Relaxed structures: AlAs

One point defect at a time was put into AlAs: As vacancy; As interstitial. The perfect cell has 48 atoms. Its lattice was held, and the atoms relaxed.

A neutral As vacancy in AlAs (P63mc), 48-atom cell, spin-polarized, relaxed in PBE (GPAW):
{"group": "R3", "cell": {"a": 14.02, "c": 19.952}, "sites": [["Al", "3a", 0, 0, 0.3401], ["Al", "3a", 0, 0, 0.671], ["Al", "3a", 0, 0, 0.9994], ["Al", "9b", 0.0001, 0.3337, 0.1658], ["Al", "9b", 0.0008, 0.4996, 0.9994], ["Al", "9b", 0.0014, 0.5003, 0.3326], ["Al", "9b", 0.0031, 0.8321, 0.1662], ["Al", "9b", 0.1438, 0.1437, 0.4999], ["Al", "9b", 0.1642, 0.6697, 0.5007], ["Al", "9b", 0.1672, 0.8315, 0.9999], ["As", "3a", 0, 0, 0.1245], ["As", "3a", 0, 0, 0.795], ["As", "9b", 0.0002, 0.3343, 0.6241], ["As", "9b", 0.0003, 0.5008, 0.4576], ["As", "9b", 0.0012, 0.8354, 0.2912], ["As", "9b", 0.0098, 0.5053, 0.1247], ["As", "9b", 0.1646, 0.1637, 0.6251], ["As", "9b", 0.1654, 0.6667, 0.6255], ["As", "9b", 0.1717, 0.828, 0.1249]]}

A neutral As interstitial in AlAs (P63mc), 48-atom cell, spin-polarized, relaxed in PBE (GPAW):
49
Lattice="-4.0471 7.0099 6.6507 -4.0471 -7.0099 6.6507 8.0943 0 6.6507" pbc="T T T"
Al 2.039 1.159 3.34
Al -0.008 -2.267 3.363
Al -2.027 1.165 3.371
As 0 -2.352 5.844
As 2.023 1.145 5.832
As -2.032 1.132 5.857
Al -4.044 -4.713 6.644
Al -2.026 5.812 6.628
Al -2.025 -1.203 6.703
Al 2.02 -1.188 6.678
Al -4.051 2.288 6.714
Al -0.007 2.298 6.678
Al 4.061 2.298 6.652
As -4.837 -0.703 8.755
As -4.041 -4.721 9.142
As 0.017 -4.707 9.132
As 6.075 -1.14 9.147
As 4.052 2.301 9.138
As -2.07 5.865 9.12
As -1.828 -1.219 9.186
As 2.068 -1.136 9.16
As -0.036 2.321 9.157
As -4.01 2.422 9.198
Al 0.138 -2.4 9.991
Al 4.07 -2.278 9.99
Al -2.025 1.122 10.007
Al 2.006 1.193 9.964
Al -0.153 4.632 10.019
Al -3.804 -2.456 10.065
Al 3.803 4.557 10.076
As 2.02 1.212 12.431
As 2.029 -5.882 12.467
As -4.03 -2.379 12.513
As 0.014 -2.394 12.465
As 4.069 -2.381 12.465
As -6.066 1.131 12.454
As -2.02 1.114 12.496
As -0.026 4.638 12.498
As 4.033 4.623 12.523
Al 2.036 -1.128 13.194
Al -4.039 2.306 13.293
Al -0.013 2.299 13.332
Al 2.007 5.813 13.312
Al -2 -1.215 13.353
As 0.783 -0.705 15.405
As -2.222 -1.225 15.839
As -0.038 2.421 15.815
Al -2.022 1.129 16.626
Al 2.018 1.255 16.628
